Sc3RuAg2 (P4/mmm)

This crystal was built from Sc3RuPt2 (P4/mmm) by replacing Pt by Ag.

r2SCAN: meta-GGA DFT (our DFT code), gave the structure
PBEsol: plane-wave DFT (our DFT code), relaxed for itself

Computing times, on virtual CPUs of a shared AMD EPYC server
Method | k-points | One run
r2SCAN (our DFT code) | 11×11×4 | 33 s on 1 CPU
PBEsol (our DFT code) | 11×11×4 | 24 s on 1 CPU
SCAN (GPAW) | 11×11×4 | not given
HSE06 (our DFT code) | 9×9×3 | 28 s on 4 CPUs
PBEsol+DMFT (w2dynamics) | 12×12×4 | not given
One run is the wall time to compute the 6-atom cell from scratch, at fixed geometry with those k-points, plus any analysis of its bands, orbitals and charges, which differs between methods. DMFT's k-points and times are for primitive cells, which can have fewer atoms, and one run covers its bands and all the iterations of its loop.

The plasma energy is the unscreened one, from the bands' slopes on the Fermi surface, which was sampled on a fine grid of its own, and not on the k-mesh. It is not the plasmon's energy, which is shifted by transitions between bands. Among metals that have been measured, Drude fits to optical data mostly come within 10% of such values for simple and noble metals. They are up to about 40% lower for transition metals and their compounds, and lower still for strongly correlated ones. The mean over directions is a root mean square. The resistivity is only the part that phonons cause in a perfect, ordered crystal, by the Boltzmann equation with harmonic phonons and no thermal expansion. In tests, half of 74 compounds measured 1.1 to 2 times r2SCAN's value, or 1.2 to 2.1 times PBEsol's, in part from their defects. A quarter measured more, carbides often several times as much, and a few about a third less than was computed. The mean over directions is the inverse of the mean conductivity, and is near a polycrystal's value.

Property | r2SCAN | PBEsol
Formation energy (eV/atom) | −0.452 | −0.432
Volume per atom (Å³) | 18.67 | 18.14
Resistivity from phonons at 300 K (mean over directions), in μΩ cm | 14.9 | 15.0
Drude plasma energy (mean over directions), in eV | 4.90 | 4.76

It has no band gap in r2SCAN. It has none in HSE06 either. VdW-DF2 in the program VASP disagrees on the volume per atom, giving 20.18 Å³. Dynamical mean-field theory (PBEsol+DMFT in w2dynamics; U = 4.7 eV and J = 0.62 eV on Ru d) describes the paramagnet at 600 K. Such results depend on U and J. The paramagnet is a Fermi liquid. It has a mass enhancement of 1.0 and no large unscreened d moment.

At 0 K, r2SCAN finds no imaginary vibration in a supercell of 192 atoms.

data_Sc3RuAg2
_symmetry_space_group_name_H-M 'P4/mmm'
_symmetry_Int_Tables_number 123
_cell_length_a 3.284
_cell_length_b 3.284
_cell_length_c 10.391
_cell_angle_alpha 90
_cell_angle_beta 90
_cell_angle_gamma 90
loop_
_atom_site_label
_atom_site_fract_x
_atom_site_fract_y
_atom_site_fract_z
Sc1 0 0 0
Sc2 0 0 0.3541
Ru1 0.5 0.5 0.5
Ag1 0.5 0.5 0.1751